Relaxed structures: HgZn2S2Te

The amount of Se in HgZn2S2Te was varied, by putting it in place of one S atom (site 2 of 4) in cells of 48 and 12 atoms. In each cell the atoms and the lattice relaxed.

HgZn2S2Te (P3m1), relaxed in LDA (Quantum ESPRESSO):
{"group": "P3m1", "cell": {"a": 3.998, "c": 20.042}, "sites": [["Hg", "1a", 0, 0, 0.5257], ["Hg", "1c", "2/3", "1/3", 0.3151], ["S", "1a", 0, 0, 0.1222], ["S", "1a", 0, 0, 0.6483], ["S", "1b", "1/3", "2/3", 0.2675], ["S", "1c", "2/3", "1/3", 0.7945], ["Te", "1b", "1/3", "2/3", 0.9559], ["Te", "1c", "2/3", "1/3", 0.4523], ["Zn", "1a", 0, 0, 0.0083], ["Zn", "1b", "1/3", "2/3", 0.1534], ["Zn", "1b", "1/3", "2/3", 0.8268], ["Zn", "1c", "2/3", "1/3", 0.68]]}

HgZn2S2Te (P3m1), relaxed in r2SCAN+D4 (VASP):
{"group": "P3m1", "cell": {"a": 4.062, "c": 20.313}, "sites": [["Hg", "1a", 0, 0, 0.525], ["Hg", "1c", "2/3", "1/3", 0.3161], ["S", "1a", 0, 0, 0.1218], ["S", "1a", 0, 0, 0.6481], ["S", "1b", "1/3", "2/3", 0.2678], ["S", "1c", "2/3", "1/3", 0.7941], ["Te", "1b", "1/3", "2/3", 0.9559], ["Te", "1c", "2/3", "1/3", 0.453], ["Zn", "1a", 0, 0, 0.0077], ["Zn", "1b", "1/3", "2/3", 0.154], ["Zn", "1b", "1/3", "2/3", 0.8268], ["Zn", "1c", "2/3", "1/3", 0.6797]]}

HgZn2S2Te (P3m1), relaxed in r2SCANh+SOC (our DFT code):
{"group": "P3m1", "cell": {"a": 4.069, "c": 20.338}, "sites": [["Hg", "1a", 0, 0, 0.524], ["Hg", "1c", "2/3", "1/3", 0.3152], ["S", "1a", 0, 0, 0.1225], ["S", "1a", 0, 0, 0.6467], ["S", "1b", "1/3", "2/3", 0.2691], ["S", "1c", "2/3", "1/3", 0.7939], ["Te", "1b", "1/3", "2/3", 0.9563], ["Te", "1c", "2/3", "1/3", 0.4528], ["Zn", "1a", 0, 0, 0.0084], ["Zn", "1b", "1/3", "2/3", 0.1547], ["Zn", "1b", "1/3", "2/3", 0.8271], ["Zn", "1c", "2/3", "1/3", 0.6793]]}

Se substituting for S (site 2 of 4) in HgZn2S2Te (P3m1), 6.25% Se, relaxed in r2SCAN (our DFT code) (doubtful: a reported test of magnetic order or of stability may not show what is said of it):
48
Lattice="8.1457 -0.0115 -0.017 -4.0828 7.0476 0.0256 -0.0428 0.0497 20.3338" pbc="T T T"
Zn 2.046 3.518 0.148
Zn 6.1 3.503 0.14
Zn -4.074 7.037 0.164
Zn -0.007 7.028 0.166
S 2.055 3.516 2.465
S 6.101 3.495 2.456
S -4.068 7.032 2.48
S -0.005 7.019 2.484
Zn 0.003 2.323 3.071
Zn 4.083 2.322 3.141
Zn 2.032 5.853 3.15
Zn -2.03 5.864 3.162
S 3.988 2.17 5.456
Se 0.093 2.506 5.492
S -2.12 5.724 5.476
S 2.125 6.014 5.463
Hg 3.874 4.448 6.433
Hg 6.158 1.408 6.541
Hg 0.094 5.051 6.533
Hg 1.878 0.908 6.555
Te 4.359 5.021 9.134
Te 6.001 0.782 9.249
Te 2.383 1.451 9.234
Te -0.089 4.29 9.203
Hg 5.725 3.106 10.627
Hg 2.303 4.079 10.638
Hg 0.252 0.572 10.651
Hg -0.343 6.525 10.708
S 3.995 0.033 13.13
S -0.05 0.086 13.121
S 1.985 3.607 13.111
S 6.025 3.555 13.109
Zn 1.978 1.233 13.787
Zn 6.057 1.226 13.776
Zn -0.061 4.745 13.801
Zn 4.014 4.746 13.793
S 1.988 1.239 16.114
S 6.049 1.208 16.104
S -0.066 4.731 16.126
S 4.02 4.755 16.118
Zn -0.057 2.389 16.805
Zn 4.025 2.4 16.788
Zn -2.089 5.93 16.807
Zn 1.973 5.909 16.799
Te -0.045 2.397 19.431
Te 4.025 2.382 19.412
Te -2.086 5.915 19.431
Te 1.984 5.914 19.424

Se substituting for S (site 2 of 4) in HgZn2S2Te (P3m1), 6.25% Se, relaxed in PBEsol (our DFT code) (doubtful: a reported test of magnetic order or of stability may not show what is said of it):
48
Lattice="8.0675 0.0041 -0.0103 -4.0302 6.9877 0.0147 -0.026 0.0276 20.2023" pbc="T T T"
Zn 2.026 3.499 0.15
Zn 6.043 3.498 0.146
Zn 4.038 6.984 0.146
Zn 0.001 6.984 0.164
S 2.031 3.501 2.455
S 6.04 3.495 2.452
S 0 6.98 2.47
S 4.04 6.981 2.451
Zn 0 2.315 3.04
Zn 4.038 2.322 3.118
Zn -2.008 5.827 3.13
Zn 2.015 5.823 3.121
S 3.966 2.194 5.43
S -2.085 5.72 5.441
S 2.099 5.953 5.43
Se 0.079 2.475 5.458
Hg 3.9 4.471 6.381
Hg 1.917 0.968 6.511
Hg 6.092 1.347 6.487
Hg 0.082 4.97 6.477
Te -0.094 4.211 9.131
Te 4.327 5.016 9.078
Te 5.911 0.77 9.189
Te 2.379 1.439 9.194
Hg 0.231 0.544 10.579
Hg 5.679 3.104 10.561
Hg 2.287 4.011 10.563
Hg -0.302 6.446 10.639
S -0.018 0.059 13.034
S 6 3.504 13.024
S 2.004 3.557 13.022
S -0.046 6.992 13.065
Zn 1.988 1.205 13.694
Zn 6.026 1.194 13.688
Zn -0.028 4.674 13.703
Zn 4.012 4.695 13.698
S 1.994 1.211 16.011
S 6.013 1.184 16.006
S -0.036 4.668 16.019
S 4.013 4.705 16.014
Zn -0.034 2.346 16.688
Zn 4.011 2.369 16.673
Zn 1.982 5.844 16.679
Zn -2.037 5.861 16.683
Te -0.026 2.358 19.302
Te 4.008 2.354 19.285
Te -2.038 5.85 19.294
Te 1.99 5.853 19.29

Se substituting for S (site 2 of 4) in HgZn2S2Te (P3m1), 6.25% Se, relaxed in HSE06 (our DFT code) (doubtful: a reported test of magnetic order or of stability may not show what is said of it):
48
Lattice="8.2123 -0.0212 -0.0125 -4.1245 7.0983 0.019 -0.0321 0.0375 20.3433" pbc="T T T"
Zn 2.067 3.531 0.148
Zn -2.055 3.537 0.154
Zn -4.108 7.079 0.16
Zn -0.005 7.072 0.167
S -2.053 3.531 2.485
S 2.075 3.528 2.48
S -4.101 7.072 2.492
S 0 7.064 2.5
Zn 0.01 2.336 3.085
Zn 4.122 2.329 3.164
Zn -2.043 5.898 3.18
Zn 2.052 5.884 3.173
S 4.064 2.246 5.499
Se 0.054 2.442 5.523
S -2.099 5.819 5.513
S 2.105 5.972 5.506
Hg 1.989 0.994 6.541
Hg 6.182 1.281 6.538
Hg 3.999 4.55 6.456
Hg 0.066 4.947 6.532
Te -0.125 4.387 9.24
Te 4.302 5.042 9.18
Te 6.013 0.865 9.276
Te 2.316 1.433 9.258
Hg 0.166 0.521 10.612
Hg 5.783 3.22 10.594
Hg 2.237 4.016 10.601
Hg -0.327 6.671 10.667
S -0.032 0.081 13.101
S 2.014 3.618 13.094
S 6.081 3.555 13.091
S -0.083 7.109 13.137
Zn 2.009 1.228 13.769
Zn 6.119 1.211 13.76
Zn -0.054 4.76 13.779
Zn 4.058 4.764 13.772
S 2.019 1.23 16.114
S 6.114 1.196 16.106
S -0.055 4.749 16.123
S 4.063 4.768 16.116
Zn -0.044 2.392 16.802
Zn 4.071 2.397 16.787
Zn 1.999 5.933 16.795
Zn -2.096 5.957 16.801
Te -0.03 2.393 19.443
Te 4.075 2.378 19.426
Te -2.089 5.942 19.44
Te 2.01 5.932 19.434

Se substituting for S (site 2 of 4) in HgZn2S2Te (P3m1), 6.25% Se, relaxed in r2SCANh+SOC (our DFT code) (doubtful: a reported test of magnetic order or of stability may not show what is said of it):
48
Lattice="8.1471 -0.0188 -0.0191 -4.0898 7.0445 0.0293 -0.0482 0.0575 20.2566" pbc="T T T"
Zn -2.035 3.504 0.161
Zn 2.056 3.504 0.154
Zn -4.068 7.025 0.173
Zn 0.001 7.013 0.175
S -2.031 3.495 2.478
S 2.068 3.5 2.471
S -4.058 7.017 2.49
S 0.006 7.002 2.493
Zn 0.017 2.312 3.076
Zn 4.097 2.305 3.145
Zn -2.02 5.847 3.171
Zn 2.044 5.836 3.16
S 4.011 2.171 5.462
Se 0.092 2.471 5.497
S -2.099 5.717 5.486
S 2.125 5.975 5.476
Hg 3.903 4.441 6.426
Hg 1.91 0.906 6.521
Hg 6.163 1.361 6.522
Hg 0.1 5 6.519
Te 4.269 5.034 9.113
Te 5.951 0.858 9.229
Te 2.295 1.46 9.198
Te -0.14 4.358 9.193
Hg 0.163 0.579 10.587
Hg 5.681 3.191 10.562
Hg 2.215 4.062 10.576
Hg -0.386 6.615 10.641
S 6.023 3.549 13.038
S 1.985 3.608 13.044
S 3.997 0.032 13.061
S -0.045 0.094 13.051
Zn 1.982 1.236 13.714
Zn 6.058 1.221 13.701
Zn -0.064 4.743 13.727
Zn 4.015 4.746 13.719
S 1.991 1.24 16.044
S 6.052 1.206 16.032
S 4.02 4.751 16.048
S -0.067 4.73 16.057
Zn -0.056 2.39 16.732
Zn 4.027 2.398 16.715
Zn -2.09 5.93 16.736
Zn 1.971 5.905 16.727
Te 4.03 2.377 19.339
Te -0.041 2.394 19.359
Te -2.085 5.913 19.361
Te 1.985 5.908 19.352

Se substituting for S (site 2 of 4) in HgZn2S2Te (P3m1), 25% Se, relaxed in r2SCAN (our DFT code):
12
Lattice="4.1023 0 0 -2.0512 3.5527 0 0 0 20.5942" pbc="T T T"
Zn 0 0 0.09
S 0 0 2.414
Zn 0 2.368 3.053
Se 0 2.368 5.498
Hg 2.051 1.184 6.647
Te 2.051 1.184 9.424
Hg 0 0 10.867
S 0 0 13.379
Zn 2.051 1.184 14.028
S 2.051 1.184 16.356
Zn 0 2.368 17.016
Te 0 2.368 19.646

Se substituting for S (site 2 of 4) in HgZn2S2Te (P3m1), 25% Se, relaxed in PBEsol (our DFT code):
12
Lattice="4.0727 0 0 -2.0364 3.5271 0 0 0 20.4245" pbc="T T T"
Zn 0 0 0.093
S 0 0 2.404
Zn 0 2.351 3.027
Se 0 2.351 5.462
Hg 2.036 1.176 6.594
Te 2.036 1.176 9.346
Hg 0 0 10.777
S 0 0 13.264
Zn 2.036 1.176 13.902
S 2.036 1.176 16.222
Zn 0 2.351 16.868
Te 0 2.351 19.482

Se substituting for S (site 2 of 4) in HgZn2S2Te (P3m1), 25% Se, relaxed in LDA (Quantum ESPRESSO):
12
Lattice="4.0239 0 0 -2.0119 3.4848 0 0 0 20.2497" pbc="T T T"
Zn 0 0 0.094
S 0 0 2.38
Zn 0 2.323 2.991
Se 0 2.323 5.398
Hg 2.012 1.162 6.53
Te 2.012 1.162 9.26
Hg 0 0 10.708
S 0 0 13.167
Zn 2.012 1.162 13.791
S 2.012 1.162 16.087
Zn 0 2.323 16.721
Te 0 2.323 19.309

Se substituting for S (site 2 of 4) in HgZn2S2Te (P3m1), 25% Se, relaxed in r2SCAN+D4 (VASP):
12
Lattice="4.0863 0 0 -2.0431 3.5388 0 0 0 20.5285" pbc="T T T"
Zn 0 0 0.087
S 0 0 2.403
Zn 0 2.359 3.036
Se 0 2.359 5.472
Hg 2.043 1.18 6.63
Te 2.043 1.18 9.393
Hg 0 0 10.838
S 0 0 13.345
Zn 2.043 1.18 13.988
S 2.043 1.18 16.308
Zn 0 2.359 16.958
Te 0 2.359 19.578

Se substituting for S (site 2 of 4) in HgZn2S2Te (P3m1), 25% Se, relaxed in HSE06 (our DFT code):
12
Lattice="4.1356 0 0 -2.0678 3.5815 0 0 0 20.4829" pbc="T T T"
Zn 0 0 0.095
S 0 0 2.43
Zn 0 2.388 3.087
Se 0 2.388 5.53
Hg 2.068 1.194 6.644
Te 2.068 1.194 9.393
Hg 0 0 10.742
S 0 0 13.262
Zn 2.068 1.194 13.897
S 2.068 1.194 16.248
Zn 0 2.388 16.904
Te 0 2.388 19.545

Se substituting for S (site 2 of 4) in HgZn2S2Te (P3m1), 25% Se, relaxed in r2SCANh+SOC (our DFT code):
12
Lattice="4.0941 0 0 -2.047 3.5456 0 0 0 20.5436" pbc="T T T"
Zn 0 0 0.1
S 0 0 2.424
Zn 0 2.364 3.063
Se 0 2.364 5.512
Hg 2.047 1.182 6.626
Te 2.047 1.182 9.399
Hg 0 0 10.826
S 0 0 13.322
Zn 2.047 1.182 13.978
S 2.047 1.182 16.307
Zn 0 2.364 16.97
Te 0 2.364 19.6
